Relaxed structures: Mo4S3Se3Te2

One point defect at a time was put into Mo4S3Se3Te2: S vacancy (site 3 of 3); Mo vacancy (site 1 of 4). The perfect cell has 24 atoms. Its lattice was held, and the atoms relaxed.

Mo4S3Se3Te2 (Cm), relaxed in r2SCAN+D3(BJ) (VASP):
{"group": "Cm", "cell": {"a": 26.71, "b": 3.305, "c": 5.718, "beta": 101.74}, "sites": [["Mo", "2a", 0.128, 0.5, 0.2896], ["Mo", "2a", 0.1281, 0, 0.789], ["Mo", "2a", 0.3674, 0.5, 0.2096], ["Mo", "2a", 0.3676, 0, 0.7034], ["S", "2a", 0.0711, 0, 0.4023], ["S", "2a", 0.1849, 0.5, 0.0107], ["S", "2a", 0.3111, 0.5, 0.4864], ["Se", "2a", 0.0639, 0.5, 0.8945], ["Se", "2a", 0.1925, 0, 0.5162], ["Se", "2a", 0.3046, 0, 0.9801], ["Te", "2a", 0.4398, 0, 0.1089], ["Te", "2a", 0.4411, 0.5, 0.6095]]}

Mo4S3Se3Te2 (started in Cm), relaxed in rev-vdW-DF2 (VASP) (doubtful: it relaxed to a cell whose proportions differ from the given one's by over 8%):
24
Lattice="1.1934 -3.3069 -5.5934 1.1934 3.3069 -5.5934 12.2212 -1.6535 5.3788" pbc="T T T"
Mo 5.262 0 -8.627
S 3.395 0 -7.082
Se 6.529 0 -6.403
Mo 4.663 -1.653 -5.836
Mo 4.663 1.654 -5.836
S 9.368 -1.654 -4.972
Se 2.609 -1.653 -4.319
Te 12.722 -1.654 -4.254
Se 2.609 1.654 -4.319
S 5.734 -1.653 -3.66
S 5.734 1.654 -3.66
Mo 4.069 0 -3.034
Mo 10.426 -1.654 -2.814
Se 8.598 -3.307 -2.212
Se 8.598 0 -2.212
Te 12.096 -3.307 -1.467
S 2.201 0 -1.489
Te 12.096 0 -1.467
Se 5.335 0 -0.81
Mo 9.827 -3.307 0.018
Mo 9.827 0 0.018
S 8.174 -1.654 0.621
Te 11.529 -1.654 1.34
Mo 9.232 -1.654 2.779

A neutral S vacancy (site 3 of 3) in Mo4S3Se3Te2 (Cm), 24-atom cell, relaxed in r2SCAN+D3(BJ) (VASP):
23
Lattice="1.1914 -3.3055 -5.5922 1.1914 3.3055 -5.5922 12.2223 -1.6527 5.3823" pbc="T T T"
Mo 5.263 -0.001 -8.597
S 3.412 0.001 -7.047
Se 6.515 -0.004 -6.376
Mo 4.666 -1.652 -5.804
Mo 4.672 1.653 -5.804
Se 2.628 -1.652 -4.285
Te 12.702 -1.653 -4.288
Se 2.631 1.653 -4.288
S 5.72 -1.653 -3.633
S 5.727 1.653 -3.632
Mo 4.073 0.001 -3.005
Mo 10.437 -1.653 -2.892
Se 8.626 -3.307 -2.233
Se 8.625 0.001 -2.233
Te 12.043 -3.282 -1.494
S 2.222 -0.001 -1.455
Te 12.043 -0.024 -1.494
Se 5.324 0.005 -0.784
Mo 9.827 -3.335 0.021
Mo 9.828 0.029 0.02
S 8.202 -1.653 0.607
Te 11.49 -1.653 1.286
Mo 9.218 -1.653 2.752

A neutral S vacancy (site 3 of 3) in Mo4S3Se3Te2 (Cm), 24-atom cell, relaxed in rev-vdW-DF2 (VASP) (doubtful: it relaxed to a cell whose proportions differ from the given one's by over 8%):
23
Lattice="1.1934 -3.3069 -5.5934 1.1934 3.3069 -5.5934 12.2212 -1.6535 5.3788" pbc="T T T"
Mo 5.263 -0.001 -8.602
S 3.396 0.001 -7.056
Se 6.532 -0.005 -6.377
Mo 4.663 -1.653 -5.81
Mo 4.669 1.653 -5.809
Se 2.608 -1.653 -4.294
Te 12.73 -1.653 -4.284
Se 2.611 1.653 -4.297
S 5.73 -1.654 -3.634
S 5.738 1.653 -3.633
Mo 4.071 0.001 -3.008
Mo 10.442 -1.653 -2.894
Se 8.61 -3.307 -2.238
Se 8.61 0 -2.239
Te 12.066 -3.285 -1.492
S 2.205 -0.001 -1.463
Te 12.066 -0.021 -1.492
Se 5.339 0.004 -0.783
Mo 9.83 -3.337 0.018
Mo 9.83 0.031 0.018
S 8.193 -1.653 0.601
Te 11.51 -1.653 1.291
Mo 9.217 -1.653 2.752

A neutral Mo vacancy (site 1 of 4) in Mo4S3Se3Te2 (Cm), 24-atom cell, relaxed in r2SCAN+D3(BJ) (VASP):
23
Lattice="1.1914 -3.3055 -5.5922 1.1914 3.3055 -5.5922 12.2223 -1.6527 5.3823" pbc="T T T"
S 3.752 -0.001 -7.279
Se 6.671 0 -6.02
Mo 4.717 -1.537 -5.807
Mo 4.717 1.537 -5.806
S 9.365 -1.654 -5.011
Se 2.568 -1.256 -4.472
Se 2.568 1.253 -4.473
Te 12.685 -1.652 -4.302
S 5.55 -1.706 -3.53
S 5.548 1.706 -3.528
Mo 10.396 -1.653 -2.858
Mo 4.174 -0.001 -2.944
Se 8.578 -3.3 -2.25
Se 8.575 -0.005 -2.252
Te 12.048 -3.303 -1.514
Te 12.049 -0.001 -1.517
S 2.295 0 -1.353
Se 5.328 0 -0.664
Mo 9.798 -3.307 -0.026
Mo 9.801 0.003 -0.03
S 8.171 -1.651 0.584
Te 11.457 -1.652 1.304
Mo 9.192 -1.651 2.746

A neutral Mo vacancy (site 1 of 4) in Mo4S3Se3Te2 (Cm), 24-atom cell, relaxed in rev-vdW-DF2 (VASP) (doubtful: it relaxed to a cell whose proportions differ from the given one's by over 8%):
23
Lattice="1.1934 -3.3069 -5.5934 1.1934 3.3069 -5.5934 12.2212 -1.6535 5.3788" pbc="T T T"
S 3.745 0 -7.286
Se 6.686 0 -5.993
Mo 4.703 -1.55 -5.808
Mo 4.704 1.549 -5.808
S 9.358 -1.655 -5.023
Se 2.563 -1.304 -4.464
Se 2.563 1.303 -4.464
Te 12.708 -1.653 -4.306
S 5.561 -1.715 -3.528
S 5.562 1.713 -3.528
Mo 10.399 -1.654 -2.865
Mo 4.164 -0.001 -2.943
Se 8.562 -3.301 -2.262
Se 8.558 -0.005 -2.264
Te 12.073 -3.304 -1.517
Te 12.075 -0.002 -1.519
S 2.271 0 -1.375
Se 5.339 0 -0.664
Mo 9.801 -3.309 -0.033
Mo 9.805 0.002 -0.039
S 8.163 -1.652 0.574
Te 11.479 -1.653 1.302
Mo 9.194 -1.652 2.741
